Relaxed structures: Sc3In5

In Sc3In5, one In atom in 20 (site 3 of 3) was replaced by Al or Ga. All runs used one cell of 32 atoms, in which the atoms and the lattice relaxed.

Sc3In5 (Cmmm), relaxed in HSE12s:
{"group": "Cmmm", "cell": {"a": 8.929, "b": 8.983, "c": 4.527}, "sites": [["In", "2b", 0, 0.5, 0], ["In", "4e", 0.25, 0.25, 0], ["In", "4h", 0.232, 0, 0.5], ["Sc", "2a", 0, 0, 0], ["Sc", "4j", 0, 0.2685, 0.5]]}

Al substituting for In (site 3 of 3) in Sc3In5 (Cmmm), 1 in 20, relaxed in r2SCAN:
{"group": "Fmm2", "cell": {"a": 8.988, "b": 17.892, "c": 17.757}, "sites": [["Al", "4a", 0, 0, 0.3661], ["In", "4a", 0, 0, 0.1332], ["In", "4a", 0, 0, 0.6348], ["In", "4a", 0, 0, 0.8657], ["In", "8b", 0.25, 0.25, 0.2506], ["In", "8c", 0, 0.2492, 0.8838], ["In", "8c", 0, 0.2499, 0.1161], ["In", "8d", 0.2476, 0, 0.4985], ["In", "16e", 0.2459, 0.1232, 0.3749], ["In", "16e", 0.2499, 0.1248, 0.625], ["Sc", "8b", 0.25, 0.25, 0.4998], ["Sc", "8c", 0, 0.1149, 0.4989], ["Sc", "8c", 0, 0.1154, 0.9996], ["Sc", "8c", 0, 0.1327, 0.2513], ["Sc", "8c", 0, 0.134, 0.7504], ["Sc", "8d", 0.2463, 0, 0.2512]]}

Al substituting for In (site 3 of 3) in Sc3In5 (Cmmm), 1 in 20, relaxed in PBEsol:
{"group": "Fmm2", "cell": {"a": 8.891, "b": 17.739, "c": 17.582}, "sites": [["Al", "4a", 0, 0, 0.8662], ["In", "4a", 0, 0, 0.1346], ["In", "4a", 0, 0, 0.3659], ["In", "4a", 0, 0, 0.633], ["In", "8b", 0.25, 0.25, 0.2506], ["In", "8c", 0, 0.2492, 0.3836], ["In", "8c", 0, 0.2499, 0.6163], ["In", "8d", 0.2477, 0, 0.9986], ["In", "16e", 0.2461, 0.1232, 0.8749], ["In", "16e", 0.2498, 0.1248, 0.125], ["Sc", "8b", 0.25, 0.25, 0.4997], ["Sc", "8c", 0, 0.1154, 0.999], ["Sc", "8c", 0, 0.1158, 0.4996], ["Sc", "8c", 0, 0.1323, 0.7512], ["Sc", "8c", 0, 0.1336, 0.2504], ["Sc", "8d", 0.2465, 0, 0.7511]]}

Al substituting for In (site 3 of 3) in Sc3In5 (Cmmm), 1 in 20, relaxed in HSE06:
{"group": "Fmm2", "cell": {"a": 9.011, "b": 17.889, "c": 17.779}, "sites": [["Al", "4a", 0, 0, 0.8656], ["In", "4a", 0, 0, 0.1349], ["In", "4a", 0, 0, 0.3658], ["In", "4a", 0, 0, 0.6333], ["In", "8b", 0.25, 0.25, 0.2504], ["In", "8c", 0, 0.2493, 0.3838], ["In", "8c", 0, 0.25, 0.6161], ["In", "8d", 0.2479, 0, 0.9985], ["In", "16e", 0.2461, 0.1234, 0.875], ["In", "16e", 0.2498, 0.1247, 0.125], ["Sc", "8b", 0.25, 0.25, 0.4999], ["Sc", "8c", 0, 0.1148, 0.9988], ["Sc", "8c", 0, 0.1155, 0.4997], ["Sc", "8c", 0, 0.1325, 0.7513], ["Sc", "8c", 0, 0.134, 0.2504], ["Sc", "8d", 0.2464, 0, 0.7514]]}

Al substituting for In (site 3 of 3) in Sc3In5 (Cmmm), 1 in 20, relaxed in HSE12s:
{"group": "Fmm2", "cell": {"a": 9.026, "b": 17.902, "c": 17.812}, "sites": [["Al", "4a", 0, 0, 0.8656], ["In", "4a", 0, 0, 0.1348], ["In", "4a", 0, 0, 0.3659], ["In", "4a", 0, 0, 0.6332], ["In", "8b", 0.25, 0.25, 0.2504], ["In", "8c", 0, 0.2493, 0.3837], ["In", "8c", 0, 0.25, 0.6162], ["In", "8d", 0.248, 0, 0.9985], ["In", "16e", 0.2461, 0.1234, 0.875], ["In", "16e", 0.2499, 0.1247, 0.125], ["Sc", "8b", 0.25, 0.25, 0.4999], ["Sc", "8c", 0, 0.1147, 0.9988], ["Sc", "8c", 0, 0.1155, 0.4997], ["Sc", "8c", 0, 0.1326, 0.7514], ["Sc", "8c", 0, 0.1339, 0.2504], ["Sc", "8d", 0.2464, 0, 0.7514]]}

Ga substituting for In (site 3 of 3) in Sc3In5 (Cmmm), 1 in 20, relaxed in r2SCAN:
{"group": "Fmm2", "cell": {"a": 9.001, "b": 17.9, "c": 17.714}, "sites": [["Ga", "4a", 0, 0, 0.3637], ["In", "4a", 0, 0, 0.1333], ["In", "4a", 0, 0, 0.6354], ["In", "4a", 0, 0, 0.8658], ["In", "8b", 0.25, 0.25, 0.2496], ["In", "8c", 0, 0.2496, 0.884], ["In", "8c", 0, 0.2497, 0.616], ["In", "8d", 0.2497, 0, 0.4983], ["In", "16e", 0.2484, 0.1244, 0.3751], ["In", "16e", 0.2496, 0.1243, 0.6251], ["Sc", "8b", 0.25, 0.25, 0.0003], ["Sc", "8c", 0, 0.1132, 0.4975], ["Sc", "8c", 0, 0.1159, 0.9998], ["Sc", "8c", 0, 0.1328, 0.2518], ["Sc", "8c", 0, 0.1338, 0.7503], ["Sc", "8d", 0.244, 0, 0.2528]]}

Ga substituting for In (site 3 of 3) in Sc3In5 (Cmmm), 1 in 20, relaxed in PBEsol:
{"group": "Fmm2", "cell": {"a": 8.905, "b": 17.746, "c": 17.54}, "sites": [["Ga", "4a", 0, 0, 0.3641], ["In", "4a", 0, 0, 0.1331], ["In", "4a", 0, 0, 0.6352], ["In", "4a", 0, 0, 0.8659], ["In", "8b", 0.25, 0.25, 0.2498], ["In", "8c", 0, 0.2495, 0.8839], ["In", "8c", 0, 0.2497, 0.6161], ["In", "8d", 0.2493, 0, 0.4983], ["In", "16e", 0.2482, 0.1244, 0.3751], ["In", "16e", 0.2496, 0.1244, 0.6251], ["Sc", "8b", 0.25, 0.25, 0.0003], ["Sc", "8c", 0, 0.1139, 0.4977], ["Sc", "8c", 0, 0.1162, 0.9998], ["Sc", "8c", 0, 0.1324, 0.2517], ["Sc", "8c", 0, 0.1334, 0.7503], ["Sc", "8d", 0.244, 0, 0.2527]]}

Ga substituting for In (site 3 of 3) in Sc3In5 (Cmmm), 1 in 20, relaxed in HSE06:
{"group": "Fmm2", "cell": {"a": 9.023, "b": 17.897, "c": 17.747}, "sites": [["Ga", "4a", 0, 0, 0.3637], ["In", "4a", 0, 0, 0.1334], ["In", "4a", 0, 0, 0.6352], ["In", "4a", 0, 0, 0.8659], ["In", "8b", 0.25, 0.25, 0.2497], ["In", "8c", 0, 0.2496, 0.884], ["In", "8c", 0, 0.2497, 0.616], ["In", "8d", 0.2497, 0, 0.4984], ["In", "16e", 0.2484, 0.1244, 0.3751], ["In", "16e", 0.2497, 0.1244, 0.6251], ["Sc", "8b", 0.25, 0.25, 0.0003], ["Sc", "8c", 0, 0.1134, 0.4976], ["Sc", "8c", 0, 0.1161, 0.9999], ["Sc", "8c", 0, 0.1327, 0.2518], ["Sc", "8c", 0, 0.1337, 0.7503], ["Sc", "8d", 0.2445, 0, 0.2526]]}

Ga substituting for In (site 3 of 3) in Sc3In5 (Cmmm), 1 in 20, relaxed in HSE12s:
{"group": "Fmm2", "cell": {"a": 9.039, "b": 17.91, "c": 17.782}, "sites": [["Ga", "4a", 0, 0, 0.3638], ["In", "4a", 0, 0, 0.1333], ["In", "4a", 0, 0, 0.6352], ["In", "4a", 0, 0, 0.866], ["In", "8b", 0.25, 0.25, 0.2497], ["In", "8c", 0, 0.2496, 0.8839], ["In", "8c", 0, 0.2496, 0.616], ["In", "8d", 0.2498, 0, 0.4984], ["In", "16e", 0.2484, 0.1244, 0.3751], ["In", "16e", 0.2497, 0.1244, 0.6251], ["Sc", "8b", 0.25, 0.25, 0.0002], ["Sc", "8c", 0, 0.1133, 0.4976], ["Sc", "8c", 0, 0.1161, 0.9999], ["Sc", "8c", 0, 0.1328, 0.2518], ["Sc", "8c", 0, 0.1337, 0.7503], ["Sc", "8d", 0.2447, 0, 0.2526]]}
